ScAuNiGa (P63mc)

This crystal was modelled from ScPtNiGa (P63mc) by replacing Pt by Au.

We optimised the atoms and lattice with plane-wave r2SCAN in VASP, keeping the symmetry. We then ran the hybrid HSE06 (VASP) on the result. For comparison we relaxed it with the machine-learned potential PET-OMat-S.

Computing times, on virtual CPUs of a shared Intel Xeon server
Method | k-points | One run
r2SCAN (VASP) | 10×10×5 | not given
r2SCAN (GPAW) | 10×10×5 | 2.5 min on 8 CPUs
HSE06 (VASP) | 8×8×4 | not given
PET-OMat-S | n/a | under 1 s on 1 CPU
One run is the wall time to compute the 8-atom cell from scratch, at fixed geometry with those k-points, plus any analysis of its bands, orbitals and charges, which differs between methods. HSE06 (VASP) takes its exact exchange from every second k-point along each axis.

The properties listed below are for a state with no moment on Ni. HSE06 tends to make a metal's bands too wide and its moments too large, so a GGA is often nearer to measurement. The density of states is a broadened average over interpolated bands, and can be 20% or more from the value at the Fermi level itself.

The crystal is hexagonal (P63mc). Its primitive cell in extended XYZ format, in Å:
8
Lattice="4.2153 0 0 -2.1077 3.6506 0 0 0 8.4538" pbc="T T T"
Sc 0 2.434 8.377
Sc 2.108 1.217 4.15
Ni 0 2.434 2.77
Ni 2.108 1.217 6.997
Ga 0 0 2.349
Ga 0 0 6.576
Au 0 2.434 5.526
Au 2.108 1.217 1.299

Property | r2SCAN | HSE06 | PET-OMat-S
Formation energy (eV/atom) | −0.657 | n/a | −0.614
Volume per atom (Å³) | 16.26 | n/a | 16.66
Bulk modulus (GPa) | n/a | n/a | 117
Density of states at E_F (states/eV per atom) | 0.47 | 0.33 | n/a

It has no band gap in r2SCAN. It has none in HSE06 either.

At 0 K, PET-OMat-S finds no imaginary vibration in a supercell of 32 atoms.